Relaxed structures: In4P2AsSb

In In4P2AsSb, one P atom in 8 (site 3 of 4) was replaced by Si or Ge. All runs used one cell of 32 atoms, in which the atoms and the lattice relaxed.

In4P2AsSb (Cm), relaxed in r2SCAN:
{"group": "Cm", "cell": {"a": 28.326, "b": 4.324, "c": 7.499, "beta": 95.15}, "sites": [["As", "2a", 0.0973, 0.5, 0.535], ["As", "2a", 0.2182, 0.5, 0.9131], ["In", "2a", 0.0031, 0, 0.983], ["In", "2a", 0.0041, 0.5, 0.5147], ["In", "2a", 0.1248, 0, 0.3648], ["In", "2a", 0.125, 0.5, 0.8846], ["In", "2a", 0.243, 0, 0.7369], ["In", "2a", 0.2497, 0.5, 0.2624], ["In", "2a", 0.3686, 0, 0.1412], ["In", "2a", 0.3814, 0.5, 0.6121], ["P", "2a", 0.0942, 0, 0.028], ["P", "2a", 0.2163, 0, 0.3991], ["P", "2a", 0.3413, 0.5, 0.2897], ["P", "2a", 0.4728, 0.5, 0.6516], ["Sb", "2a", 0.3422, 0, 0.7755], ["Sb", "2a", 0.4677, 0, 0.1584]]}

In4P2AsSb (Cm), relaxed in PBEsol:
{"group": "Cm", "cell": {"a": 28.213, "b": 4.298, "c": 7.474, "beta": 95.21}, "sites": [["As", "2a", 0.0975, 0.5, 0.5354], ["As", "2a", 0.2184, 0.5, 0.9138], ["In", "2a", 0.0032, 0, 0.9824], ["In", "2a", 0.0043, 0.5, 0.5147], ["In", "2a", 0.1247, 0, 0.3641], ["In", "2a", 0.1251, 0.5, 0.8851], ["In", "2a", 0.2426, 0, 0.736], ["In", "2a", 0.2499, 0.5, 0.2632], ["In", "2a", 0.3684, 0, 0.1411], ["In", "2a", 0.3817, 0.5, 0.6118], ["P", "2a", 0.0942, 0, 0.0279], ["P", "2a", 0.2162, 0, 0.3986], ["P", "2a", 0.3414, 0.5, 0.2904], ["P", "2a", 0.4729, 0.5, 0.6515], ["Sb", "2a", 0.342, 0, 0.7753], ["Sb", "2a", 0.4676, 0, 0.1588]]}

In4P2AsSb (started in Cm), relaxed in HSE06:
32
Lattice="0.0009 8.6351 0.0008 0.6663 -4.3182 -7.4608 -14.1655 -2.1602 0.0149" pbc="T T T"
P -10.847 -2.161 -7.238
P -10.847 2.157 -7.238
In -3.145 -2.16 -6.405
In -3.145 2.158 -6.404
Sb -0.352 -2.159 -6.279
Sb -0.351 2.158 -6.278
In -6.595 -0.001 -5.496
In -6.595 4.316 -5.495
P -4.019 -0.001 -5.296
P -4.018 4.317 -5.296
In -10.204 -2.16 -4.727
In -10.203 2.157 -4.726
P -7.633 -2.16 -4.473
P -7.632 2.158 -4.473
In -13.731 -0.002 -3.605
In -13.731 4.316 -3.605
As -11.104 -0.001 -3.459
As -11.104 4.316 -3.458
In -3.104 -0.001 -2.891
In -3.103 4.317 -2.891
P -0.543 0 -2.596
P -0.543 4.317 -2.595
In -7.102 -2.16 -1.955
In -7.102 2.158 -1.954
Sb -4.32 2.158 -1.67
Sb -4.319 6.476 -1.67
In -10.547 -0.001 -0.851
In -10.547 4.316 -0.85
As -7.927 -0.001 -0.641
As -7.926 4.317 -0.641
In -14.065 -2.16 -0.11
In -14.064 2.157 -0.11

Si substituting for P (site 3 of 4) in In4P2AsSb (Cm), 1 in 8, relaxed in r2SCAN:
32
Lattice="0.0002 8.5856 0 0.6864 -4.2927 -7.5091 -14.2485 -2.1467 0.0453" pbc="T T T"
P -10.871 -2.144 -7.254
P -10.918 2.144 -7.276
In -3.102 -2.146 -6.435
In -3.157 2.146 -6.428
Sb -0.309 -2.146 -6.313
Sb -0.35 2.146 -6.316
In -6.636 0.018 -5.486
In -6.628 4.274 -5.482
P -4.03 -0.019 -5.329
P -4.019 4.312 -5.319
In -10.24 2.146 -4.757
In -10.241 -2.147 -4.721
P -7.66 -2.147 -4.486
Si -7.684 2.147 -4.494
In -13.792 -0.008 -3.602
In -13.785 4.301 -3.594
As -11.179 0.004 -3.454
As -11.174 4.288 -3.451
In -3.133 0.006 -2.926
In -3.102 4.287 -2.915
P -0.58 0 -2.625
P -0.541 4.293 -2.609
In -7.186 -2.147 -1.953
In -7.193 2.146 -1.977
Sb -4.378 6.435 -1.658
Sb -4.381 2.151 -1.645
In -10.586 -0.009 -0.845
In -10.581 4.301 -0.845
As -7.96 0.011 -0.6
As -7.958 4.281 -0.602
In -14.129 -2.154 -0.127
In -14.095 2.153 -0.1

Si substituting for P (site 3 of 4) in In4P2AsSb (Cm), 1 in 8, relaxed in PBEsol:
32
Lattice="0.0004 8.536 -0.0002 0.6847 -4.2678 -7.4735 -14.1757 -2.1345 0.0486" pbc="T T T"
P -10.814 -2.131 -7.216
P -10.864 2.131 -7.241
In -3.085 -2.134 -6.407
In -3.146 2.134 -6.396
Sb -0.308 -2.134 -6.284
Sb -0.352 2.135 -6.286
In -6.594 0.015 -5.451
In -6.585 4.252 -5.446
P -4.009 -0.021 -5.301
P -3.996 4.289 -5.288
In -10.189 -2.135 -4.7
In -10.195 2.134 -4.74
P -7.622 -2.135 -4.465
Si -7.649 2.134 -4.478
In -13.716 -0.009 -3.583
In -13.711 4.277 -3.574
As -11.114 0.005 -3.431
As -11.109 4.262 -3.429
In -3.115 0.008 -2.909
In -3.079 4.261 -2.898
P -0.577 0 -2.619
P -0.535 4.268 -2.599
In -7.167 2.133 -1.973
In -7.154 -2.135 -1.945
Sb -4.361 6.397 -1.65
Sb -4.369 2.14 -1.639
In -10.528 -0.009 -0.832
In -10.522 4.276 -0.832
As -7.91 0.012 -0.586
As -7.909 4.255 -0.589
In -14.061 -2.142 -0.129
In -14.023 2.142 -0.099

Si substituting for P (site 3 of 4) in In4P2AsSb (Cm), 1 in 8, relaxed in HSE06:
32
Lattice="0.0061 8.6111 0.0122 0.6724 -4.3157 -7.4744 -14.2533 -2.1628 0.0208" pbc="T T T"
P -10.931 2.131 -7.251
P -10.89 -2.169 -7.238
In -3.107 -2.161 -6.408
In -3.158 2.142 -6.399
Sb -0.321 -2.164 -6.288
Sb -0.357 2.141 -6.283
In -6.635 0 -5.463
In -6.624 4.286 -5.448
P -4.036 -0.03 -5.314
P -4.022 4.313 -5.299
In -10.25 -2.167 -4.714
In -10.252 2.137 -4.736
P -7.669 -2.164 -4.48
Si -7.691 2.14 -4.49
In -13.811 -0.022 -3.599
In -13.8 4.302 -3.585
As -11.197 -0.014 -3.457
As -11.188 4.29 -3.45
In -3.136 -0.004 -2.91
In -3.103 4.298 -2.895
P -0.586 -0.005 -2.609
P -0.546 4.303 -2.589
In -7.181 -2.16 -1.953
In -7.173 2.151 -1.957
Sb -4.371 2.15 -1.652
Sb -4.373 6.448 -1.656
In -10.601 -0.017 -0.854
In -10.591 4.304 -0.848
As -7.974 0 -0.616
As -7.968 4.29 -0.611
In -14.136 -2.171 -0.136
In -14.102 2.15 -0.106

Ge substituting for P (site 3 of 4) in In4P2AsSb (Cm), 1 in 8, relaxed in r2SCAN:
32
Lattice="0.0003 8.5951 -0.0002 0.6868 -4.2973 -7.5161 -14.2599 -2.1493 0.0451" pbc="T T T"
P -10.88 -2.146 -7.26
P -10.935 2.145 -7.288
In -3.088 -2.148 -6.445
In -3.156 2.149 -6.436
Sb -0.298 -2.149 -6.317
Sb -0.347 2.149 -6.321
In -6.624 -0.002 -5.503
In -6.615 4.299 -5.498
P -4.023 -0.022 -5.339
P -4.01 4.321 -5.327
In -10.284 2.148 -4.764
In -10.251 -2.149 -4.726
P -7.669 -2.149 -4.486
Ge -7.697 2.149 -4.506
In -13.81 -0.01 -3.603
In -13.802 4.308 -3.593
As -11.196 -0.001 -3.453
As -11.189 4.298 -3.451
In -3.142 0.005 -2.929
In -3.104 4.293 -2.917
P -0.589 0 -2.628
P -0.542 4.299 -2.609
In -7.185 -2.149 -1.952
In -7.19 2.148 -1.96
Sb -4.379 6.442 -1.659
Sb -4.377 2.154 -1.645
In -10.599 -0.008 -0.843
In -10.593 4.305 -0.843
As -7.97 0.008 -0.601
As -7.968 4.289 -0.603
In -14.147 -2.158 -0.131
In -14.107 2.157 -0.099

Ge substituting for P (site 3 of 4) in In4P2AsSb (Cm), 1 in 8, relaxed in PBEsol:
32
Lattice="0.0005 8.5479 0.0002 0.6849 -4.274 -7.4818 -14.1862 -2.1378 0.0482" pbc="T T T"
P -10.881 2.133 -7.255
P -10.822 -2.134 -7.224
In -3.069 -2.137 -6.418
In -3.144 2.137 -6.406
Sb -0.294 -2.137 -6.288
Sb -0.349 2.138 -6.292
In -6.581 -0.006 -5.47
In -6.571 4.278 -5.463
P -3.999 -0.024 -5.312
P -3.984 4.298 -5.297
In -10.199 -2.138 -4.706
In -10.241 2.136 -4.747
P -7.629 -2.138 -4.465
Ge -7.662 2.136 -4.491
In -13.736 -0.011 -3.584
In -13.728 4.284 -3.572
As -11.131 -0.001 -3.432
As -11.124 4.273 -3.428
In -3.126 0.007 -2.914
In -3.083 4.268 -2.9
P -0.588 0 -2.622
P -0.536 4.274 -2.599
In -7.163 2.135 -1.955
In -7.152 -2.138 -1.945
Sb -4.36 6.406 -1.652
Sb -4.364 2.144 -1.638
In -10.54 -0.009 -0.83
In -10.532 4.282 -0.83
As -7.92 0.007 -0.587
As -7.917 4.264 -0.591
In -14.08 -2.147 -0.134
In -14.035 2.146 -0.097

Ge substituting for P (site 3 of 4) in In4P2AsSb (Cm), 1 in 8, relaxed in HSE06:
32
Lattice="0.0048 8.6193 0.0103 0.6722 -4.3182 -7.4836 -14.2694 -2.1627 0.018" pbc="T T T"
P -10.955 2.136 -7.271
P -10.905 -2.167 -7.249
In -3.094 -2.161 -6.419
In -3.16 2.146 -6.41
Sb -0.309 -2.165 -6.294
Sb -0.357 2.145 -6.291
In -6.624 -0.022 -5.484
In -6.612 4.315 -5.469
P -4.03 -0.031 -5.323
P -4.015 4.323 -5.307
In -10.267 -2.167 -4.724
In -10.307 2.142 -4.75
P -7.682 -2.164 -4.483
Ge -7.713 2.142 -4.511
In -13.835 -0.022 -3.606
In -13.822 4.31 -3.591
As -11.219 -0.016 -3.46
As -11.208 4.301 -3.453
In -3.146 -0.004 -2.915
In -3.107 4.305 -2.898
P -0.596 -0.005 -2.614
P -0.547 4.308 -2.591
In -7.182 -2.16 -1.956
In -7.169 2.155 -1.941
Sb -4.368 2.155 -1.651
Sb -4.378 6.454 -1.657
In -10.617 -0.014 -0.856
In -10.607 4.309 -0.851
As -7.986 -0.002 -0.618
As -7.981 4.3 -0.615
In -14.16 -2.172 -0.146
In -14.12 2.156 -0.111
